MgGeTl2In2O8 (Cm)

MgGeTl2In2O8 was modelled from MgGeIn4S8 (R3m) by replacing 50% of the In by Al in an ordered pattern, then replacing S by O, then replacing Al by Tl.

How was it computed?
VASP relaxed the cell in r2SCAN, with PBE PAW potentials (O, Mg, Ge_d, In_d, Tl_d), a 520 eV cutoff, Gaussian smearing of 0.02 eV. A copy was also relaxed with the hybrid HSE06 (VASP) and PBEsol (VASP).

Computing times, on virtual CPUs of a shared AMD EPYC server
Method | k-points | One run
r2SCAN (VASP) | 5×6×6 | not given
r2SCAN (GPAW) | 5×6×6 | 26 min on 8 CPUs
PBEsol (VASP) | 5×6×6 | not given
mBJ (VASP) | 5×6×6 | not given
HSE06 (VASP) | 2×2×2 | not given
DD-r2SCANH (VASP) | 3×3×3 | not given
One run is the wall time to compute the 14-atom cell from scratch, at fixed geometry with those k-points, plus any analysis of its bands, orbitals and charges, which differs between methods. One run of DD-r2SCANH (VASP) leaves out the run for its permittivity. Semilocal runs correct the energies, forces and stresses of HSE06 (VASP) for a coarse k-mesh, and a single run's time leaves them out.

An atom moved by 1.0 Å as the cell relaxed, so its bonds may not be those that it was built with. Spin-orbit coupling is left out of the properties listed below, though the crystal holds Tl. The HSE06 k-mesh is coarse, which can put its gap about 0.1 eV off.

Where are the atoms?
The crystal is monoclinic (Cm). Its primitive cell in POSCAR format:
MgGeTl2In2O8
1.0
3.6284 2.0949 5.5076
-3.0737 2.0463 5.1546
0.2353 -3.685 5.1546
Mg O Ge Tl In
1 8 1 2 2
Direct
0.8813 0.0615 0.0615
0.3802 0.4058 0.4058
0.8517 0.8753 0.8753
0.8281 0.4185 0.8139
0.8281 0.8139 0.4185
0.4397 0.8542 0.8542
0.4593 0.8018 0.4107
0.4593 0.4107 0.8018
0.8552 0.2635 0.2635
0.6111 0.6455 0.6455
0.2188 0.258 0.258
0.122 0.637 0.637
0.6273 0.1252 0.6184
0.6273 0.6184 0.1252

What does the calculation predict?
Property | Method and value
Band gap (eV) | r2SCAN gives 0.94, HSE06 gives 1.84, PBEsol gives 0.56
Formation energy (eV/atom) | r2SCAN gives −1.546, HSE06 gives −1.380, PBEsol gives −1.434
Volume per atom (Å³) | r2SCAN gives 14.48, HSE06 gives 14.51, PBEsol gives 14.36

In r2SCAN the gap is indirect; the valence edge is mainly O p and Tl s; the conduction edge is mainly Tl s and O p.

What is known of its stability?
At 0 K, the machine-learned potential SevenNet-0 finds no imaginary vibration at the zone centre.